Magnetic moments of Ca3CoNb2O9 (P1)

The starting structure is that of Sr3MgTa2O9 (P-3m1), with Mg replaced by Co, Sr replaced by Ca, and Ta replaced by Nb.

Method
VASP relaxed the atoms and the lattice in PBE+U, with PBE PAW potentials (O, Ca_pv, Co, Nb_pv), a 520 eV cutoff, Gaussian smearing of 0.05 eV, U = 3.32 eV on Co d and 5×5×3 k-points along the computed cell's own vectors. r2SCAN was run once at that geometry, with no U, from the same starting spins. The spins are collinear and spin–orbit coupling is left out, so no moment has an orbital part. An atom's moment is the part within a sphere round it, so the atoms' moments needn't add up to the cell's. In a test, such moments on V to Ni lay typically 0.2 to 0.4 μB from measured ordered moments.

Computing times, on virtual CPUs of a shared Intel Xeon server
Method | k-points | Work | Runs | Total CPU time
PBE+U (VASP) | 5×5×3 | 1 cell of 15 atoms, relaxed | 31 | 15 h
r2SCAN (VASP) | 5×5×3 | 1 cell of 15 atoms, fixed geometry | 1 | 70 min
A total includes any relaxation, mostly from another method's geometry, and further runs for band edges, spin states, other properties or references, whose cells and meshes can differ.

The PBE+U formation energy is against the pure elements, each relaxed by the same method but with no U on Co. It includes the fitted corrections of Wang et al. (2021) that the Materials Project uses: −0.687 eV for each O and −1.638 eV for each Co. In a test on known compounds, such values lay typically 0.05 eV per atom from measured enthalpies, and over 0.18 in one case of ten. It doesn't show whether the crystal is stable against other compounds.

Results
Property | Method and value
Net spin moment of the 15-atom cell | PBE+U gives 3.00 μB, r2SCAN gives 3.00 μB
Formation energy | PBE+U gives −3.013 eV/atom
Volume | PBE+U gives 12.66 Å³ per atom

In PBE+U the state given has parallel spins, and a gap at the computed k-points. Its spins started with sizes of 4 μB on Co and 0.6 μB on Nb. The crystal was relaxed from a start with parallel spins. No other order was tried, so the true one is left open. While the symmetry was kept, the lowest of these states had partly filled d levels and no gap. So it was relaxed again with no symmetry, which lets the d orbitals fill otherwise. That lowered it by 130 meV per atom, and gave the structure and values here. The orders weren't compared again. Any distortions of under 0.02 Å were then averaged out. The crystal started in the space group P-3m1 and ended in P1. That change may belong to this one state at 0 K, and need not be seen in a sample.

Structure
The crystal is triclinic, P1 (No. 1), with a = 5.573 Å, b = 5.620 Å, c = 6.937 Å, α = 90.3°, β = 90.2°, γ = 119.1°. These and the sites are of the conventional cell, and the computed one has 15 atoms.

Element | Site | Position | Spin moment in PBE+U (μB) | Spin moment in r2SCAN (μB)
O | 1a | 0.4849, 0.4174, 0.0597 | 0.00 | 0.01
O | 1a | 0.9622, 0.4043, 0.0133 | 0.00 | 0.00
O | 1a | 0.4160, 0.9110, 0.9453 | 0.00 | 0.00
O | 1a | 0.7274, 0.1176, 0.6310 | 0.02 | 0.03
O | 1a | 0.3044, 0.2542, 0.7080 | 0.03 | 0.04
O | 1a | 0.8720, 0.6799, 0.6965 | 0.02 | 0.03
O | 1a | 0.2416, 0.9062, 0.3233 | 0.04 | 0.05
O | 1a | 0.7223, 0.8796, 0.2712 | 0.02 | 0.03
O | 1a | 0.1625, 0.4035, 0.3728 | 0.03 | 0.04
Ca | 1a | 0.0491, 0.0223, 0.0015 | 0.00 | 0.00
Ca | 1a | 0.6953, 0.2975, 0.3139 | 0.00 | 0.00
Ca | 1a | 0.3171, 0.6841, 0.6468 | 0.00 | 0.00
Co | 1a | 0.0158, 0.0270, 0.4974 | 2.72 | 2.68
Nb | 1a | 0.6584, 0.3307, 0.8169 | 0.04 | 0.04
Nb | 1a | 0.3538, 0.6699, 0.1713 | 0.04 | 0.03